InCu3O2 (Cmce)

The starting structure is that of Cu2O (Pn-3m), with 1/4 of the Cu replaced by In in one ordered arrangement.

Structure relaxed by PBEsol in the program VASP. Relaxed separately: the machine-learned potential SevenNet-0.

Computing times, on virtual CPUs of a shared server
Method | k-points | One run
PBEsol (VASP) | 7×7×4 | 5 min on 2 CPUs
SevenNet-0 | n/a | under 1 s on 1 CPU
One run is the wall time to compute the 12-atom cell from scratch, at fixed geometry with those k-points, plus any analysis of its bands, orbitals and charges, which differs between methods.

{"space_group": "Cmce (No. 64)", "abc_angstrom": [5.855, 7.361, 8.658], "angles": [90, 90, 90], "sites": [["O", "8f", 0, 0.2006, 0.376], ["Cu", "4b", 0, 0, 0.5], ["Cu", "8e", 0.25, 0.182, 0.25], ["In", "4a", 0, 0, 0]]}

At 0 K, PBEsol finds a vibration that is very soft or unstable.

Property | PBEsol | SevenNet-0
Formation energy (eV/atom) | −0.444 | −0.510
Volume per atom (Å³) | 15.55 | 14.87
Highest TO phonon at Γ (cm⁻¹) | 631 | 634

It has no band gap in PBEsol. Local-orbital LDA in the program SIESTA has no result, as it relaxes the crystal to another structure.